Computed properties of Zr4PtGe (I422)

This crystal was modelled from Zr4RhGe (I422) by replacing Rh by Pt.

How was it computed?
The geometry is from r2SCAN (our DFT code, 500 eV cutoff) under symmetry constraints. Values from PBEsol (our DFT code) follow a separate relaxation.

Computing times, on virtual CPUs of a shared AMD EPYC server
Method | k-points | One run
r2SCAN (our DFT code) | 8×8×8 | 65 s on 1 CPU
PBEsol (our DFT code) | 8×8×8 | 38 s on 1 CPU
OFR2 (VASP) | 8×8×8 | not given
r2SCAN+SOC (our DFT code) | 8×8×8 | 86 s on 2 CPUs
One run is the wall time to compute the 6-atom cell from scratch, at fixed geometry with those k-points, plus any analysis of its bands, orbitals and charges, which differs between methods.

The plasma energy is the unscreened one, from the bands' slopes on the Fermi surface, which was sampled on a fine grid of its own, and not on the k-mesh. It is not the plasmon's energy, which is shifted by transitions between bands. Among metals that have been measured, Drude fits to optical data mostly come within 10% of such values for simple and noble metals. They are up to about 40% lower for transition metals and their compounds, and lower still for strongly correlated ones. The mean over directions is a root mean square. Spin-orbit coupling can matter with Pt: in tests on metals with 5d elements, it lowered the plasma energy by 5% typically and 17% at most. The resistivity is only the part that phonons cause in a perfect, ordered crystal, by the Boltzmann equation with harmonic phonons and no thermal expansion. In tests, half of 74 compounds measured 1.1 to 2 times r2SCAN's value, or 1.2 to 2.1 times PBEsol's, in part from their defects. A quarter measured more, carbides often several times as much, and a few about a third less than was computed. Spin-orbit coupling is left out, and can matter with Pt: in tests with Ta, W, Re, Ir and Pt, leaving it out put the resistivity 4 to 36% low. With a mean free path under about 3 nm a real metal's resistivity begins to saturate. That is left out, and may be why PBEsol puts titanium's and vanadium's about 25% high. Vanadium's is 60% high in r2SCAN, which makes its coupling too strong. The mean over directions is the inverse of the mean conductivity, and is near a polycrystal's value.

Where are the atoms?
The crystal is tetragonal (I422). Its primitive cell in POSCAR format:
Zr4PtGe
1.0
-3.2987 3.2987 2.784
3.2987 -3.2987 2.784
3.2987 3.2987 -2.784
Ge Zr Pt
1 4 1
Direct
0.5 0.5 0
0.0917 0.5917 0.1834
0.5917 0.4083 0.5
0.4083 0.9083 0.8166
0.9083 0.0917 0.5
0 0 0

What does the calculation predict?
Formation energy (eV/atom): r2SCAN gives −0.769, PBEsol gives −0.747
Volume per atom (Å³): r2SCAN gives 20.20, PBEsol gives 19.59
Resistivity from phonons at 300 K (mean over directions), in μΩ cm: r2SCAN gives 93, PBEsol gives 86
Drude plasma energy (mean over directions), in eV: r2SCAN gives 3.03, PBEsol gives 2.94

It has no band gap in r2SCAN, and the states at the Fermi level are mainly Zr d.

What is known of its stability?
At 0 K, r2SCAN finds no imaginary vibration in a supercell of 48 atoms.